Relaxed structures: In3Al2As3Sb2

Biaxial strain was applied to In3Al2As3Sb2 in the (10-10) plane. Positive strain is tensile. Indices refer to the conventional cell of the ordered crystal (R3m). The atoms and the rest of the lattice relaxed, so that the only stress is the imposed one.

In3Al2As3Sb2 (R3m), relaxed in r2SCAN+SOC:
{"group": "R3m", "cell": {"a": 4.329, "c": 53.215}, "sites": [["Al", "3a", 0, 0, 0.3497], ["Al", "3a", 0, 0, 0.949], ["As", "3a", 0, 0, 0.2028], ["As", "3a", 0, 0, 0.3958], ["As", "3a", 0, 0, 0.6028], ["In", "3a", 0, 0, 0.1535], ["In", "3a", 0, 0, 0.5528], ["In", "3a", 0, 0, 0.7457], ["Sb", "3a", 0, 0, 0.7987], ["Sb", "3a", 0, 0, 0.9993]]}

In3Al2As3Sb2 (R3m), relaxed in HSE06:
{"group": "R3m", "cell": {"a": 4.328, "c": 53.138}, "sites": [["Al", "3a", 0, 0, 0.0509], ["Al", "3a", 0, 0, 0.6503], ["As", "3a", 0, 0, 0.3973], ["As", "3a", 0, 0, 0.6041], ["As", "3a", 0, 0, 0.7973], ["In", "3a", 0, 0, 0.2541], ["In", "3a", 0, 0, 0.4474], ["In", "3a", 0, 0, 0.8468], ["Sb", "3a", 0, 0, 0.0007], ["Sb", "3a", 0, 0, 0.2012]]}

In3Al2As3Sb2 (R3m), relaxed in HSE12s+SOC:
{"group": "R3m", "cell": {"a": 4.323, "c": 53.117}, "sites": [["Al", "3a", 0, 0, 0.0509], ["Al", "3a", 0, 0, 0.6503], ["As", "3a", 0, 0, 0.3973], ["As", "3a", 0, 0, 0.6041], ["As", "3a", 0, 0, 0.7972], ["In", "3a", 0, 0, 0.2542], ["In", "3a", 0, 0, 0.4473], ["In", "3a", 0, 0, 0.8467], ["Sb", "3a", 0, 0, 0.0007], ["Sb", "3a", 0, 0, 0.2012]]}

In3Al2As3Sb2 (R3m), -1.5% biaxial strain in the (10-10) plane, relaxed in r2SCAN:
{"group": "Cm", "cell": {"a": 7.585, "b": 4.265, "c": 17.674, "beta": 98.72}, "sites": [["Al", "2a", 0.0508, 0, 0.1535], ["Al", "2a", 0.1518, 0.5, 0.9515], ["As", "2a", 0.103, 0.5, 0.8121], ["As", "2a", 0.2955, 0.5, 0.3909], ["As", "2a", 0.3959, 0, 0.1911], ["In", "2a", 0.2556, 0, 0.7633], ["In", "2a", 0.3489, 0.5, 0.54], ["In", "2a", 0.4481, 0, 0.3421], ["Sb", "2a", 0.2006, 0, 0.6035], ["Sb", "2a", 0.4999, 0.5, 0.0019]]}

In3Al2As3Sb2 (R3m), -1.5% biaxial strain in the (10-10) plane, relaxed in PBEsol:
{"group": "Cm", "cell": {"a": 7.57, "b": 4.251, "c": 17.609, "beta": 98.77}, "sites": [["Al", "2a", 0.3478, 0, 0.0481], ["Al", "2a", 0.4488, 0.5, 0.8458], ["As", "2a", 0.1046, 0.5, 0.8094], ["As", "2a", 0.2053, 0, 0.6095], ["As", "2a", 0.3971, 0, 0.1881], ["In", "2a", 0.0525, 0.5, 0.6583], ["In", "2a", 0.1505, 0, 0.4604], ["In", "2a", 0.2441, 0.5, 0.2363], ["Sb", "2a", 0.2994, 0.5, 0.3963], ["Sb", "2a", 0.4999, 0.5, 0.9978]]}

In3Al2As3Sb2 (R3m), -1.5% biaxial strain in the (10-10) plane, relaxed in HSE06:
{"group": "Cm", "cell": {"a": 7.573, "b": 4.263, "c": 17.649, "beta": 98.7}, "sites": [["Al", "2a", 0.3483, 0, 0.0485], ["Al", "2a", 0.4491, 0.5, 0.8467], ["As", "2a", 0.1039, 0.5, 0.8087], ["As", "2a", 0.2042, 0, 0.6088], ["As", "2a", 0.397, 0, 0.1881], ["In", "2a", 0.0517, 0.5, 0.6576], ["In", "2a", 0.1516, 0, 0.4593], ["In", "2a", 0.2446, 0.5, 0.2373], ["Sb", "2a", 0.0001, 0, 0.9981], ["Sb", "2a", 0.2995, 0.5, 0.3968]]}

In3Al2As3Sb2 (R3m), -1.5% biaxial strain in the (10-10) plane, relaxed in HSE12s+SOC:
{"group": "Cm", "cell": {"a": 7.561, "b": 4.258, "c": 17.641, "beta": 98.67}, "sites": [["Al", "2a", 0.3482, 0, 0.0486], ["Al", "2a", 0.449, 0.5, 0.8467], ["As", "2a", 0.1038, 0.5, 0.8085], ["As", "2a", 0.2042, 0, 0.6088], ["As", "2a", 0.3969, 0, 0.1882], ["In", "2a", 0.0518, 0.5, 0.6575], ["In", "2a", 0.1518, 0, 0.4594], ["In", "2a", 0.2446, 0.5, 0.2374], ["Sb", "2a", 0, 0, 0.9981], ["Sb", "2a", 0.2997, 0.5, 0.3968]]}

In3Al2As3Sb2 (R3m), +1.5% biaxial strain in the (10-10) plane, relaxed in r2SCAN:
{"group": "Cm", "cell": {"a": 7.421, "b": 4.395, "c": 18.151, "beta": 97.36}, "sites": [["Al", "2a", 0.0509, 0, 0.1524], ["Al", "2a", 0.1491, 0.5, 0.9506], ["As", "2a", 0.1054, 0.5, 0.8129], ["As", "2a", 0.2985, 0.5, 0.392], ["As", "2a", 0.3983, 0, 0.1923], ["In", "2a", 0.2532, 0, 0.7625], ["In", "2a", 0.3445, 0.5, 0.5395], ["In", "2a", 0.4462, 0, 0.3415], ["Sb", "2a", 0.0016, 0, 0.0024], ["Sb", "2a", 0.2023, 0, 0.604]]}

In3Al2As3Sb2 (R3m), +1.5% biaxial strain in the (10-10) plane, relaxed in PBEsol:
{"group": "Cm", "cell": {"a": 7.387, "b": 4.381, "c": 18.079, "beta": 97.3}, "sites": [["Al", "2a", 0.0511, 0, 0.1529], ["Al", "2a", 0.149, 0.5, 0.9507], ["As", "2a", 0.1055, 0.5, 0.8126], ["As", "2a", 0.2987, 0.5, 0.3919], ["As", "2a", 0.3985, 0, 0.1921], ["In", "2a", 0.2532, 0, 0.7625], ["In", "2a", 0.3436, 0.5, 0.5391], ["In", "2a", 0.4462, 0, 0.3412], ["Sb", "2a", 0.0017, 0, 0.0027], ["Sb", "2a", 0.2023, 0, 0.6041]]}

In3Al2As3Sb2 (R3m), +1.5% biaxial strain in the (10-10) plane, relaxed in HSE06:
{"group": "Cm", "cell": {"a": 7.423, "b": 4.393, "c": 18.129, "beta": 97.41}, "sites": [["Al", "2a", 0.3509, 0, 0.0494], ["Al", "2a", 0.4491, 0.5, 0.8477], ["As", "2a", 0.1017, 0.5, 0.8076], ["As", "2a", 0.2015, 0, 0.6078], ["As", "2a", 0.3948, 0, 0.1874], ["In", "2a", 0.0536, 0.5, 0.6583], ["In", "2a", 0.1552, 0, 0.4601], ["In", "2a", 0.247, 0.5, 0.2378], ["Sb", "2a", 0.2978, 0.5, 0.3961], ["Sb", "2a", 0.4984, 0.5, 0.9978]]}

In3Al2As3Sb2 (R3m), +1.5% biaxial strain in the (10-10) plane, relaxed in HSE12s+SOC:
{"group": "Cm", "cell": {"a": 7.416, "b": 4.387, "c": 18.122, "beta": 97.41}, "sites": [["Al", "2a", 0.3508, 0, 0.0495], ["Al", "2a", 0.449, 0.5, 0.8477], ["As", "2a", 0.1016, 0.5, 0.8074], ["As", "2a", 0.2016, 0, 0.6078], ["As", "2a", 0.3948, 0, 0.1874], ["In", "2a", 0.0536, 0.5, 0.6582], ["In", "2a", 0.1552, 0, 0.4602], ["In", "2a", 0.2469, 0.5, 0.2377], ["Sb", "2a", 0.2982, 0.5, 0.3961], ["Sb", "2a", 0.4984, 0.5, 0.9977]]}

In3Al2As3Sb2 (R3m), +3% biaxial strain in the (10-10) plane, relaxed in r2SCAN:
{"group": "Cm", "cell": {"a": 7.349, "b": 4.46, "c": 18.393, "beta": 96.75}, "sites": [["Al", "2a", 0.0509, 0, 0.152], ["Al", "2a", 0.1481, 0.5, 0.9502], ["As", "2a", 0.1066, 0.5, 0.8133], ["As", "2a", 0.2994, 0.5, 0.3924], ["As", "2a", 0.399, 0, 0.1927], ["In", "2a", 0.2522, 0, 0.7624], ["In", "2a", 0.3427, 0.5, 0.5391], ["In", "2a", 0.445, 0, 0.3412], ["Sb", "2a", 0.0026, 0, 0.0025], ["Sb", "2a", 0.2034, 0, 0.6041]]}

In3Al2As3Sb2 (R3m), +3% biaxial strain in the (10-10) plane, relaxed in PBEsol:
{"group": "Cm", "cell": {"a": 7.312, "b": 4.445, "c": 18.319, "beta": 96.63}, "sites": [["Al", "2a", 0.0509, 0, 0.1524], ["Al", "2a", 0.1478, 0.5, 0.9503], ["As", "2a", 0.1067, 0.5, 0.813], ["As", "2a", 0.2999, 0.5, 0.3924], ["As", "2a", 0.3996, 0, 0.1927], ["In", "2a", 0.2522, 0, 0.7622], ["In", "2a", 0.3419, 0.5, 0.539], ["In", "2a", 0.4453, 0, 0.3411], ["Sb", "2a", 0.0026, 0, 0.0028], ["Sb", "2a", 0.2032, 0, 0.6042]]}

In3Al2As3Sb2 (R3m), +3% biaxial strain in the (10-10) plane, relaxed in r2SCAN+SOC:
{"group": "Cm", "cell": {"a": 7.348, "b": 4.459, "c": 18.396, "beta": 96.75}, "sites": [["Al", "2a", 0.0509, 0, 0.1521], ["Al", "2a", 0.1481, 0.5, 0.9503], ["As", "2a", 0.1065, 0.5, 0.8134], ["As", "2a", 0.2994, 0.5, 0.3923], ["As", "2a", 0.3991, 0, 0.1926], ["In", "2a", 0.2522, 0, 0.7625], ["In", "2a", 0.3427, 0.5, 0.539], ["In", "2a", 0.445, 0, 0.3411], ["Sb", "2a", 0.0026, 0, 0.0025], ["Sb", "2a", 0.2033, 0, 0.6042]]}

In3Al2As3Sb2 (R3m), +3% biaxial strain in the (10-10) plane, relaxed in HSE06:
{"group": "Cm", "cell": {"a": 7.357, "b": 4.458, "c": 18.373, "beta": 96.82}, "sites": [["Al", "2a", 0.051, 0, 0.1517], ["Al", "2a", 0.1482, 0.5, 0.9501], ["As", "2a", 0.1066, 0.5, 0.8129], ["As", "2a", 0.2997, 0.5, 0.3927], ["As", "2a", 0.3993, 0, 0.193], ["In", "2a", 0.2524, 0, 0.7618], ["In", "2a", 0.3427, 0.5, 0.5399], ["In", "2a", 0.4456, 0, 0.3417], ["Sb", "2a", 0.0025, 0, 0.0023], ["Sb", "2a", 0.2021, 0, 0.6038]]}

In3Al2As3Sb2 (R3m), +3% biaxial strain in the (10-10) plane, relaxed in HSE12s+SOC:
{"group": "Cm", "cell": {"a": 7.349, "b": 4.452, "c": 18.365, "beta": 96.83}, "sites": [["Al", "2a", 0.0511, 0, 0.1519], ["Al", "2a", 0.1483, 0.5, 0.9501], ["As", "2a", 0.1066, 0.5, 0.8128], ["As", "2a", 0.2995, 0.5, 0.3927], ["As", "2a", 0.3994, 0, 0.1931], ["In", "2a", 0.2524, 0, 0.7619], ["In", "2a", 0.3426, 0.5, 0.5397], ["In", "2a", 0.4455, 0, 0.3417], ["Sb", "2a", 0.0027, 0, 0.0023], ["Sb", "2a", 0.2018, 0, 0.6039]]}

In3Al2As3Sb2 (R3m), +3% biaxial strain in the (10-10) plane, other dimensions held, relaxed in r2SCAN:
{"group": "Cm", "cell": {"a": 7.5, "b": 4.46, "c": 18.438, "beta": 97.79}, "sites": [["Al", "2a", 0.0511, 0, 0.152], ["Al", "2a", 0.1487, 0.5, 0.9503], ["As", "2a", 0.1049, 0.5, 0.813], ["As", "2a", 0.299, 0.5, 0.3923], ["As", "2a", 0.3986, 0, 0.1926], ["In", "2a", 0.252, 0, 0.7626], ["In", "2a", 0.3443, 0.5, 0.5397], ["In", "2a", 0.4461, 0, 0.3418], ["Sb", "2a", 0.0019, 0, 0.002], ["Sb", "2a", 0.2034, 0, 0.6037]]}

In3Al2As3Sb2 (R3m), +3% biaxial strain in the (10-10) plane, other dimensions held, relaxed in PBEsol:
{"group": "Cm", "cell": {"a": 7.476, "b": 4.445, "c": 18.368, "beta": 97.8}, "sites": [["Al", "2a", 0.0511, 0, 0.1525], ["Al", "2a", 0.1486, 0.5, 0.9505], ["As", "2a", 0.105, 0.5, 0.8126], ["As", "2a", 0.2993, 0.5, 0.3923], ["As", "2a", 0.3988, 0, 0.1926], ["In", "2a", 0.2521, 0, 0.7626], ["In", "2a", 0.3437, 0.5, 0.5394], ["In", "2a", 0.4461, 0, 0.3416], ["Sb", "2a", 0.002, 0, 0.0022], ["Sb", "2a", 0.2033, 0, 0.6037]]}

In3Al2As3Sb2 (R3m), +3% biaxial strain in the (10-10) plane, other dimensions held, relaxed in HSE06:
{"group": "Cm", "cell": {"a": 7.496, "b": 4.458, "c": 18.414, "beta": 97.8}, "sites": [["Al", "2a", 0.0513, 0, 0.1518], ["Al", "2a", 0.1489, 0.5, 0.9503], ["As", "2a", 0.1053, 0.5, 0.8126], ["As", "2a", 0.2992, 0.5, 0.3926], ["As", "2a", 0.399, 0, 0.1929], ["In", "2a", 0.2523, 0, 0.7621], ["In", "2a", 0.3437, 0.5, 0.5403], ["In", "2a", 0.4464, 0, 0.3421], ["Sb", "2a", 0.0021, 0, 0.0019], ["Sb", "2a", 0.2019, 0, 0.6035]]}

In3Al2As3Sb2 (R3m), +3% biaxial strain in the (10-10) plane, other dimensions held, relaxed in HSE12s+SOC:
{"group": "Cm", "cell": {"a": 7.487, "b": 4.452, "c": 18.407, "beta": 97.79}, "sites": [["Al", "2a", 0.0513, 0, 0.1519], ["Al", "2a", 0.1489, 0.5, 0.9502], ["As", "2a", 0.1052, 0.5, 0.8126], ["As", "2a", 0.2991, 0.5, 0.3926], ["As", "2a", 0.399, 0, 0.193], ["In", "2a", 0.2522, 0, 0.7622], ["In", "2a", 0.344, 0.5, 0.5401], ["In", "2a", 0.4463, 0, 0.3421], ["Sb", "2a", 0.0021, 0, 0.0019], ["Sb", "2a", 0.2019, 0, 0.6035]]}
